Crystal record: Sc2HfIr3 (P4/mmm)

The starting structure is a calculated one from the Alexandria database (agm003438722).

Structure relaxed by r2SCAN in the program VASP. Also run on that structure: the hybrid HSE06 (VASP). Relaxed separately: PBEsol (VASP) and the machine-learned potential PET-OMAD-S.

Computing times, on virtual CPUs of a shared Intel Xeon server
Method | k-points | One run
r2SCAN (VASP) | 12×12×4 | not given
r2SCAN (GPAW) | 12×12×4 | 2.6 min on 8 CPUs
PBEsol (VASP) | 12×12×4 | not given
TM (VASP) | 12×12×4 | not given
HSE06 (VASP) | 12×12×4 | not given
PET-OMAD-S | n/a | under 1 s on 1 CPU
One run is the wall time to compute the 6-atom cell from scratch, at fixed geometry with those k-points, plus any analysis of its bands, orbitals and charges, which differs between methods. HSE06 (VASP) takes its exact exchange from every second k-point along each axis.

HSE06 tends to make a metal's bands too wide and its moments too large, so a GGA is often nearer to measurement. The density of states is a broadened average over interpolated bands, and can be 20% or more from the value at the Fermi level itself.

Formation energy (eV/atom): r2SCAN gives −1.115, PBEsol gives −0.983, PET-OMAD-S gives −0.979
Volume per atom (Å³): r2SCAN gives 16.97, PBEsol gives 16.56, PET-OMAD-S gives 16.60
Bulk modulus (GPa): PBEsol gives 184, PET-OMAD-S gives 171
Density of states at E_F (states/eV per atom): r2SCAN gives 0.32, HSE06 gives 0.19, PBEsol gives 0.37
Shear modulus (GPa): PBEsol gives 76, PET-OMAD-S gives 58
Debye temperature from elasticity (K): PBEsol gives 302, PET-OMAD-S gives 266
Highest phonon at Γ (cm⁻¹): PBEsol gives 314, PET-OMAD-S gives 306

It has no band gap in r2SCAN. It has none in HSE06 either.

At 0 K, PBEsol finds no imaginary vibration at the zone centre.

The crystal is tetragonal (P4/mmm). Its primitive cell in fractional coordinates:
a, b, c = 3.139, 3.139, 10.335 Å; α, β, γ = 90°, 90°, 90°
Sc 0 0 0.3374
Sc 0 0 0.6626
Hf 0 0 0
Ir 0.5 0.5 0.5
Ir 0.5 0.5 0.1625
Ir 0.5 0.5 0.8375